Crystal record: PtNi7 (Cmmm)

The starting structure is that of Ni (Fm-3m), with 1/8 of the Ni replaced by Pt in one ordered arrangement.

Method
The geometry is from PBEsol (VASP, 450 eV cutoff) under symmetry constraints. Single-point runs followed with r2SCAN (VASP) and TM (VASP). Values from the machine-learned potential PET-OMat-S follow a separate relaxation.

Computing times, on virtual CPUs of a shared Intel Xeon server
Method | k-points | One run
PBEsol (VASP) | 9×9×12 | not given
r2SCAN (VASP) | 9×9×12 | not given
TM (VASP) | 9×9×12 | not given
PET-OMat-S | n/a | under 1 s on 1 CPU
PBEsol+DMFT (w2dynamics) | 10×8×8 | 13 min on 16 CPUs
One run is the wall time to compute the 8-atom cell from scratch, at fixed geometry with those k-points, plus any analysis of its bands, orbitals and charges, which differs between methods. DMFT's k-points and times are for primitive cells, which can have fewer atoms, and one run covers its bands and all the iterations of its loop.

TM is Tao and Mo's meta-GGA, which comes from an expansion of the density matrix. The density of states is a broadened average over interpolated bands, and can be 20% or more from the value at the Fermi level itself. Bulk PtNi7 was computed with parallel spins. At its relaxed geometry under PBEsol, one antiparallel start ends about 45 meV per magnetic atom higher, and no other order was tried.

Properties
Property | Method and value
Formation energy (eV/atom) | PBEsol gives −0.026, PET-OMat-S gives −0.031
Spin moment per atom (μB) | PBEsol gives 0.60, r2SCAN gives 0.69, TM gives 0.64
Volume per atom (Å³) | PBEsol gives 11.04, PET-OMat-S gives 11.46
Bulk modulus (GPa) | PET-OMat-S gives 207
Density of states at E_F (states/eV per atom) | PBEsol gives 1.60, r2SCAN gives 1.25, TM gives 1.36

It has no band gap in PBEsol, and the states at the Fermi level are mainly Ni d. Dynamical mean-field theory (PBEsol+DMFT in w2dynamics; U = 8.5 eV and J = 0.93 eV on Ni d) describes the paramagnet at 600 K. Such results depend on U and J. The paramagnet is a Fermi liquid. It has a mass enhancement of 2.1 and no large unscreened d moment.

Stability
At 0 K, PET-OMat-S finds no imaginary vibration in a supercell of 64 atoms.

Structure
The crystal is orthorhombic (Cmmm). Its primitive cell in JSON:
{"lattice_angstrom": [[2.5039, -4.9979, 0.0], [2.5039, 4.9979, 0.0], [0.0, 0.0, 3.5274]], "species": ["Ni", "Ni", "Ni", "Ni", "Ni", "Ni", "Ni", "Pt"], "fractional": [[0.1148, 0.3718, 0.0], [0.2475, 0.7525, 0.5], [0.3718, 0.1148, 0.0], [0.6282, 0.8852, 0.0], [0.7525, 0.2475, 0.5], [0.8852, 0.6282, 0.0], [0.0, 0.0, 0.5], [0.5, 0.5, 0.5]]}